Relaxed structures: Hg5S3Se2

A uniaxial stress strained Hg5S3Se2 along [010]. Positive strain is tensile. Indices refer to the conventional cell of the ordered crystal (Cm). On the cubic axes of the simpler crystal in which S and Se aren't told apart, [010] is of the type <110>. The atoms and the rest of the lattice relaxed, so that the only stress is the imposed one.

Hg5S3Se2 (Cm), relaxed in vdW-DF-C09 (SIESTA):
{"group": "Cm", "cell": {"a": 14.178, "b": 4.271, "c": 10.473, "beta": 119.64}, "sites": [["Hg", "2a", 0.0054, 0, 0.0013], ["Hg", "2a", 0.0884, 0.5, 0.3862], ["Hg", "2a", 0.209, 0, 0.8097], ["Hg", "2a", 0.2995, 0.5, 0.1921], ["Hg", "2a", 0.3982, 0, 0.6118], ["S", "2a", 0.2014, 0, 0.0504], ["S", "2a", 0.4059, 0, 0.8608], ["S", "2a", 0.4957, 0.5, 0.2412], ["Se", "2a", 0.1005, 0.5, 0.6502], ["Se", "2a", 0.296, 0.5, 0.4463]]}

Hg5S3Se2 (Cm), +0.8% uniaxial strain along [010], relaxed in r2SCAN (VASP):
{"group": "Cm", "cell": {"a": 14.165, "b": 4.306, "c": 10.441, "beta": 120.02}, "sites": [["Hg", "2a", 0.0055, 0, 0.0009], ["Hg", "2a", 0.0885, 0.5, 0.3874], ["Hg", "2a", 0.2081, 0, 0.8071], ["Hg", "2a", 0.299, 0.5, 0.1934], ["Hg", "2a", 0.3978, 0, 0.6092], ["S", "2a", 0.202, 0, 0.0506], ["S", "2a", 0.406, 0, 0.8601], ["S", "2a", 0.496, 0.5, 0.2424], ["Se", "2a", 0.1008, 0.5, 0.6514], ["Se", "2a", 0.2962, 0.5, 0.4475]]}

Hg5S3Se2 (Cm), +0.8% uniaxial strain along [010], relaxed in PBEsol (Quantum ESPRESSO):
{"group": "Cm", "cell": {"a": 14.034, "b": 4.267, "c": 10.347, "beta": 120.0}, "sites": [["Hg", "2a", 0.0049, 0, 0.0006], ["Hg", "2a", 0.0887, 0.5, 0.3871], ["Hg", "2a", 0.2081, 0, 0.8078], ["Hg", "2a", 0.2989, 0.5, 0.193], ["Hg", "2a", 0.3982, 0, 0.6096], ["S", "2a", 0.2018, 0, 0.0508], ["S", "2a", 0.4058, 0, 0.86], ["S", "2a", 0.4961, 0.5, 0.2424], ["Se", "2a", 0.101, 0.5, 0.6512], ["Se", "2a", 0.2964, 0.5, 0.4476]]}

Hg5S3Se2 (Cm), +0.8% uniaxial strain along [010], relaxed in vdW-DF-C09 (SIESTA):
{"group": "Cm", "cell": {"a": 14.169, "b": 4.305, "c": 10.453, "beta": 120.07}, "sites": [["Hg", "2a", 0.0049, 0, 0.0008], ["Hg", "2a", 0.0884, 0.5, 0.3859], ["Hg", "2a", 0.2086, 0, 0.8091], ["Hg", "2a", 0.2991, 0.5, 0.1912], ["Hg", "2a", 0.3978, 0, 0.6113], ["S", "2a", 0.2017, 0, 0.0509], ["S", "2a", 0.4062, 0, 0.8614], ["S", "2a", 0.4962, 0.5, 0.242], ["Se", "2a", 0.1008, 0.5, 0.6508], ["Se", "2a", 0.2965, 0.5, 0.4467]]}

Hg5S3Se2 (Cm), +1.6% uniaxial strain along [010], relaxed in r2SCAN (VASP):
{"group": "Cm", "cell": {"a": 14.158, "b": 4.34, "c": 10.423, "beta": 120.42}, "sites": [["Hg", "2a", 0.0052, 0, 0.0006], ["Hg", "2a", 0.0881, 0.5, 0.3867], ["Hg", "2a", 0.2079, 0, 0.8066], ["Hg", "2a", 0.2986, 0.5, 0.1928], ["Hg", "2a", 0.3974, 0, 0.6086], ["S", "2a", 0.2024, 0, 0.0511], ["S", "2a", 0.4065, 0, 0.8607], ["S", "2a", 0.4963, 0.5, 0.2428], ["Se", "2a", 0.1012, 0.5, 0.652], ["Se", "2a", 0.2965, 0.5, 0.448]]}

Hg5S3Se2 (Cm), +1.6% uniaxial strain along [010], relaxed in PBEsol (Quantum ESPRESSO):
{"group": "Cm", "cell": {"a": 14.027, "b": 4.301, "c": 10.33, "beta": 120.4}, "sites": [["Hg", "2a", 0.0046, 0, 0.0001], ["Hg", "2a", 0.0883, 0.5, 0.3864], ["Hg", "2a", 0.2078, 0, 0.8073], ["Hg", "2a", 0.2985, 0.5, 0.1925], ["Hg", "2a", 0.3979, 0, 0.609], ["S", "2a", 0.2022, 0, 0.0513], ["S", "2a", 0.4063, 0, 0.8606], ["S", "2a", 0.4963, 0.5, 0.2428], ["Se", "2a", 0.1014, 0.5, 0.6518], ["Se", "2a", 0.2967, 0.5, 0.4481]]}

Hg5S3Se2 (Cm), +1.6% uniaxial strain along [010], relaxed in vdW-DF-C09 (SIESTA):
{"group": "Cm", "cell": {"a": 14.164, "b": 4.34, "c": 10.434, "beta": 120.53}, "sites": [["Hg", "2a", 0.0047, 0, 0.0005], ["Hg", "2a", 0.0879, 0.5, 0.3853], ["Hg", "2a", 0.2083, 0, 0.8084], ["Hg", "2a", 0.2987, 0.5, 0.1906], ["Hg", "2a", 0.3973, 0, 0.6108], ["S", "2a", 0.2021, 0, 0.0513], ["S", "2a", 0.4067, 0, 0.8622], ["S", "2a", 0.4965, 0.5, 0.2425], ["Se", "2a", 0.101, 0.5, 0.6513], ["Se", "2a", 0.2968, 0.5, 0.447]]}

Hg5S3Se2 (Cm), +2.4% uniaxial strain along [010], relaxed in r2SCAN (VASP):
{"group": "Cm", "cell": {"a": 14.152, "b": 4.374, "c": 10.406, "beta": 120.82}, "sites": [["Hg", "2a", 0.0049, 0, 0.0002], ["Hg", "2a", 0.0876, 0.5, 0.3861], ["Hg", "2a", 0.2076, 0, 0.8062], ["Hg", "2a", 0.2981, 0.5, 0.1922], ["Hg", "2a", 0.3971, 0, 0.6081], ["S", "2a", 0.2027, 0, 0.0516], ["S", "2a", 0.407, 0, 0.8614], ["S", "2a", 0.4965, 0.5, 0.2433], ["Se", "2a", 0.1016, 0.5, 0.6525], ["Se", "2a", 0.2968, 0.5, 0.4484]]}

Hg5S3Se2 (Cm), +2.4% uniaxial strain along [010], relaxed in PBEsol (Quantum ESPRESSO):
{"group": "Cm", "cell": {"a": 14.021, "b": 4.335, "c": 10.313, "beta": 120.8}, "sites": [["Hg", "2a", 0.1025, 0.5, 0.3915], ["Hg", "2a", 0.2019, 0, 0.8081], ["Hg", "2a", 0.2924, 0.5, 0.1932], ["Hg", "2a", 0.4121, 0, 0.6142], ["Hg", "2a", 0.4957, 0.5, 0.0002], ["S", "2a", 0.0034, 0, 0.7567], ["S", "2a", 0.0932, 0.5, 0.1388], ["S", "2a", 0.2975, 0.5, 0.9482], ["Se", "2a", 0.203, 0, 0.5515], ["Se", "2a", 0.3983, 0, 0.3476]]}

Hg5S3Se2 (Cm), +2.4% uniaxial strain along [010], relaxed in vdW-DF-C09 (SIESTA):
{"group": "Cm", "cell": {"a": 14.158, "b": 4.374, "c": 10.415, "beta": 120.97}, "sites": [["Hg", "2a", 0.0044, 0, 0.0003], ["Hg", "2a", 0.0875, 0.5, 0.3846], ["Hg", "2a", 0.208, 0, 0.8079], ["Hg", "2a", 0.2982, 0.5, 0.1899], ["Hg", "2a", 0.3969, 0, 0.6104], ["S", "2a", 0.2025, 0, 0.0518], ["S", "2a", 0.4073, 0, 0.863], ["S", "2a", 0.4968, 0.5, 0.243], ["Se", "2a", 0.1013, 0.5, 0.6518], ["Se", "2a", 0.2971, 0.5, 0.4475]]}

Hg5S3Se2 (Cm), +2.4% uniaxial strain along [010], other dimensions held, relaxed in r2SCAN (VASP):
{"group": "Cm", "cell": {"a": 14.172, "b": 4.374, "c": 10.459, "beta": 119.63}, "sites": [["Hg", "2a", 0.0041, 0, 0.9997], ["Hg", "2a", 0.0883, 0.5, 0.3864], ["Hg", "2a", 0.2072, 0, 0.8062], ["Hg", "2a", 0.2981, 0.5, 0.192], ["Hg", "2a", 0.3974, 0, 0.6079], ["S", "2a", 0.2025, 0, 0.0518], ["S", "2a", 0.4065, 0, 0.8607], ["S", "2a", 0.4968, 0.5, 0.2438], ["Se", "2a", 0.1019, 0.5, 0.6526], ["Se", "2a", 0.2972, 0.5, 0.4488]]}

Hg5S3Se2 (Cm), +2.4% uniaxial strain along [010], other dimensions held, relaxed in PBEsol (Quantum ESPRESSO):
{"group": "Cm", "cell": {"a": 14.042, "b": 4.335, "c": 10.365, "beta": 119.62}, "sites": [["Hg", "2a", 0.1022, 0.5, 0.3918], ["Hg", "2a", 0.202, 0, 0.8082], ["Hg", "2a", 0.2928, 0.5, 0.1932], ["Hg", "2a", 0.4116, 0, 0.6139], ["Hg", "2a", 0.4964, 0.5, 0.0006], ["S", "2a", 0.0032, 0, 0.7562], ["S", "2a", 0.0936, 0.5, 0.1394], ["S", "2a", 0.2977, 0.5, 0.9481], ["Se", "2a", 0.2026, 0, 0.5511], ["Se", "2a", 0.3979, 0, 0.3475]]}

Hg5S3Se2 (Cm), +2.4% uniaxial strain along [010], other dimensions held, relaxed in vdW-DF-C09 (SIESTA):
{"group": "Cm", "cell": {"a": 14.178, "b": 4.374, "c": 10.472, "beta": 119.63}, "sites": [["Hg", "2a", 0.0037, 0, 0], ["Hg", "2a", 0.0878, 0.5, 0.3843], ["Hg", "2a", 0.2079, 0, 0.808], ["Hg", "2a", 0.2976, 0.5, 0.1899], ["Hg", "2a", 0.3976, 0, 0.61], ["S", "2a", 0.2022, 0, 0.0519], ["S", "2a", 0.4071, 0, 0.8622], ["S", "2a", 0.4965, 0.5, 0.2434], ["Se", "2a", 0.1021, 0.5, 0.652], ["Se", "2a", 0.2975, 0.5, 0.4483]]}
